Relaxed structures: Mg2Br3I

A uniaxial stress strained Mg2Br3I along [11-20]. Positive strain is tensile. The atoms and the rest of the lattice relaxed, so that the only stress is the imposed one.

Mg2Br3I (P3m1), -1.5% uniaxial strain along [11-20], relaxed in PBE+D3(BJ) (VASP):
{"group": "Cm", "cell": {"a": 6.786, "b": 3.844, "c": 12.822, "beta": 90.28}, "sites": [["Br", "2a", 0.1659, 0.5, 0.8791], ["Br", "2a", 0.3336, 0, 0.628], ["Br", "2a", 0.3342, 0, 0.1109], ["I", "2a", 0.1664, 0.5, 0.3746], ["Mg", "2a", 0, 0, 0.9949], ["Mg", "2a", 0.4998, 0.5, 0.5125]]}

Mg2Br3I (P3m1), +1.5% uniaxial strain along [11-20], relaxed in PBE+D3(BJ) (VASP):
{"group": "Cm", "cell": {"a": 6.733, "b": 3.961, "c": 12.738, "beta": 90.27}, "sites": [["Br", "2a", 0.1671, 0.5, 0.6277], ["Br", "2a", 0.1676, 0.5, 0.1102], ["Br", "2a", 0.3325, 0, 0.8795], ["I", "2a", 0.3331, 0, 0.3751], ["Mg", "2a", 0, 0, 0.9948], ["Mg", "2a", 0.4998, 0.5, 0.5127]]}

Mg2Br3I (P3m1), +3% uniaxial strain along [11-20], relaxed in PBE+D3(BJ) (VASP):
{"group": "Cm", "cell": {"a": 6.706, "b": 4.02, "c": 12.695, "beta": 90.55}, "sites": [["Br", "2a", 0.1676, 0.5, 0.6276], ["Br", "2a", 0.1687, 0.5, 0.11], ["Br", "2a", 0.3315, 0, 0.8796], ["I", "2a", 0.3326, 0, 0.3753], ["Mg", "2a", 0, 0, 0.9947], ["Mg", "2a", 0.4996, 0.5, 0.5128]]}

Mg2Br3I (P3m1), +3% uniaxial strain along [11-20], other dimensions held, relaxed in PBE+D3(BJ) (VASP):
{"group": "Cm", "cell": {"a": 6.76, "b": 4.02, "c": 12.778, "beta": 90.0}, "sites": [["Br", "2a", 0.1661, 0.5, 0.3735], ["Br", "2a", 0.167, 0.5, 0.891], ["Br", "2a", 0.333, 0, 0.1193], ["I", "2a", 0.3343, 0, 0.6237], ["Mg", "2a", 0.4995, 0.5, 0.4873], ["Mg", "2a", 0.5, 0.5, 0.0052]]}
